Computed properties of Ga6As5Sb (Cm)

The starting structure is that of GaAs (P6_3mc), with 1/6 of the As replaced by Sb in one ordered arrangement.

PBEsol: plane-wave DFT (VASP), gave the structure
PET-OMat-S: machine-learned potential, relaxed for itself
rSCAN: meta-GGA DFT (GPAW), at the PBEsol geometry

Computing times, on virtual CPUs of a shared server
Method | k-points | One run
PBEsol (VASP) | 6×4×6 | not given
rSCAN (GPAW) | 6×4×6 | 20 min on 8 CPUs
PET-OMat-S | n/a | under 1 s on 1 CPU
One run is the wall time to compute the 12-atom cell from scratch, at fixed geometry with those k-points, plus any analysis of its bands, orbitals and charges, which differs between methods.

data_Ga6As5Sb
_symmetry_space_group_name_H-M 'Cm'
_symmetry_Int_Tables_number 8
_cell_length_a 21.004
_cell_length_b 4.048
_cell_length_c 6.664
_cell_angle_alpha 90
_cell_angle_beta 90.01
_cell_angle_gamma 90
loop_
_atom_site_label
_atom_site_fract_x
_atom_site_fract_y
_atom_site_fract_z
Ga1 0.549 0 0.994
Ga2 0.4438 0 0.4971
Ga3 0.8887 0 0.9975
Ga4 0.7788 0 0.4966
Ga5 0.2282 0 0.9935
Ga6 0.1114 0 0.5211
As1 0.5538 0 0.6281
As2 0.4412 0 0.1256
As3 0.8893 0 0.6246
As4 0.7799 0 0.1246
As5 0.2244 0 0.6243
Sb1 0.1116 0 0.1289

Property | PBEsol | PET-OMat-S | rSCAN
Band gap (eV) | 0.00 | n/a | 0.36
Formation energy (eV/atom) | −0.255 | −0.281 | n/a
Volume per atom (Å³) | 23.61 | 24.83 | n/a
Bulk modulus (GPa) | n/a | 54 | n/a

It has no band gap in PBEsol.

At 0 K, PET-OMat-S finds no imaginary vibration in a supercell of 48 atoms.